Trigonal VSeTe from first principles

VSeTe was modelled from MoSeTe (P-3m1; itself made from MoTe2 by substitution) by replacing Mo by V.

rev-vdW-DF2: plane-wave DFT (VASP), gave the structure
LDA: plane-wave DFT (GPAW), at the rev-vdW-DF2 geometry
LDA (VWN): all-electron DFT (FLEUR), at the rev-vdW-DF2 geometry

Computing times, on virtual CPUs of a shared server
Method | k-points | One run
rev-vdW-DF2 (VASP) | 12×12×3 | not given
LDA (GPAW) | 12×12×3 | 2.7 min on 4 CPUs
LDA (VWN) (FLEUR) | 12×12×3 | not given
TPSS (VASP) | 12×12×3 | not given
One run is the wall time to compute the 6-atom cell from scratch, at fixed geometry with those k-points, plus any analysis of its bands, orbitals and charges, which differs between methods.

The density of states is a broadened average over interpolated bands, and can be 20% or more from the value at the Fermi level itself. The spins were started parallel, and another order may lie lower.

The crystal is trigonal (P-3m1). Its primitive cell in extended XYZ format, in Å:
6
Lattice="3.4495 0 0 -1.7248 2.9874 0 0 0 13.2493" pbc="T T T"
Se 0 1.992 8.169
Se 1.725 0.996 5.08
V 0 1.992 3.594
V 1.725 0.996 9.656
Te 1.725 0.996 1.752
Te 0 1.992 11.497

Method | Formation energy (eV/atom) | Spin moment per atom (μB) | Volume per atom (Å³) | Density of states at E_F (states/eV per atom)
rev-vdW-DF2 | −0.501 | 0.29 | 22.76 | 0.21
LDA | n/a | 0.28 | n/a | 0.35
LDA (VWN) | n/a | 0.26 | n/a | 0.41

It has no band gap in rev-vdW-DF2, and the states at the Fermi level are mainly V d.